Relaxed structures: Y2Sc2AlInN6

In Y2Sc2AlInN6, every N atom was replaced by P, As or Sb. Each began in the structure of Y2Sc2AlInN6, and the atoms and the lattice relaxed within its symmetry.

Y2Sc2AlInP6 (P2/m), relaxed in PBEsol (VASP):
{"group": "P2/m", "cell": {"a": 6.606, "b": 3.819, "c": 9.335, "beta": 90.03}, "sites": [["Al", "1a", 0, 0, 0], ["In", "1e", 0.5, 0.5, 0], ["P", "1c", 0, 0, 0.5], ["P", "1h", 0.5, 0.5, 0.5], ["P", "2m", 0.3319, 0, 0.8432], ["P", "2n", 0.1643, 0.5, 0.1548], ["Sc", "2m", 0.3324, 0, 0.3323], ["Y", "2n", 0.1667, 0.5, 0.6715]]}

Y2Sc2AlInAs6 (P2/m), relaxed in PBEsol (VASP):
{"group": "P2/m", "cell": {"a": 6.806, "b": 3.933, "c": 9.662, "beta": 90.01}, "sites": [["Al", "1a", 0, 0, 0], ["As", "1c", 0, 0, 0.5], ["As", "1h", 0.5, 0.5, 0.5], ["As", "2m", 0.3333, 0, 0.8415], ["As", "2n", 0.1651, 0.5, 0.1558], ["In", "1e", 0.5, 0.5, 0], ["Sc", "2m", 0.3326, 0, 0.334], ["Y", "2n", 0.1665, 0.5, 0.6701]]}

Y2Sc2AlInSb6 (P2/m), relaxed in PBEsol (VASP):
{"group": "P2/m", "cell": {"a": 7.194, "b": 4.165, "c": 10.593, "beta": 90.08}, "sites": [["Al", "1a", 0, 0, 0], ["In", "1e", 0.5, 0.5, 0], ["Sb", "1c", 0, 0, 0.5], ["Sb", "1h", 0.5, 0.5, 0.5], ["Sb", "2m", 0.3361, 0, 0.8381], ["Sb", "2n", 0.1661, 0.5, 0.1577], ["Sc", "2m", 0.3329, 0, 0.3369], ["Y", "2n", 0.1661, 0.5, 0.6669]]}
